Tetragonal Nb4Pt3P8 from first principles

This crystal was built from Ti4Ni3P8 (P-4m2; itself made from Hf4Ni3As8 by substitution) by replacing Ti by Nb, then replacing Ni by Pt.

Method
We optimised the atoms and lattice with plane-wave PBE in GPAW, keeping the symmetry. We then ran r2SCAN (VASP) on the result. For comparison we relaxed it with the machine-learned potential PET-OMat-S.

Computing times, on virtual CPUs of a shared server
Method | k-points | One run
PBE (GPAW) | 8×8×2 | 2.7 min on 8 CPUs
r2SCAN (VASP) | 8×8×2 | not given
PET-OMat-S | n/a | under 1 s on 1 CPU
One run is the wall time to compute the 15-atom cell from scratch, at fixed geometry with those k-points, plus any analysis of its bands, orbitals and charges, which differs between methods.

A machine-learned potential finds that this structure, once disturbed, distorts and gains at least 112 meV per atom. The density of states is a broadened average over interpolated bands, and can be 20% or more from the value at the Fermi level itself. The formation energy's elemental references include orthorhombic P.

Structure
The crystal is tetragonal (P-4m2). Its primitive cell in fractional coordinates:
a, b, c = 3.638, 3.638, 17.699 Å; α, β, γ = 90°, 90°, 90°
P 0.5 0 0.9139
P 0.5 0 0.3995
P 0 0.5 0.0861
P 0 0.5 0.6005
P 0 0 0.7564
P 0 0 0.2436
P 0.5 0.5 0.7559
P 0.5 0.5 0.2441
Nb 0.5 0 0.1387
Nb 0.5 0 0.6517
Nb 0 0.5 0.8613
Nb 0 0.5 0.3483
Pt 0 0 0.5
Pt 0.5 0.5 0
Pt 0.5 0.5 0.5

Properties
Method | Formation energy (eV/atom) | Volume per atom (Å³) | Density of states within 0.4 eV of E_F (states/eV per atom)
PBE | −0.480 | 15.62 | 0.46
PET-OMat-S | −0.469 | 15.66 | n/a
r2SCAN | n/a | n/a | 0.42

It has no band gap in PBE, and the states at the Fermi level are mainly Nb d and Pt d.

Stability
At 0 K, PET-OMat-S finds it unstable, with imaginary vibration at the zone centre (down to 132i cm⁻¹).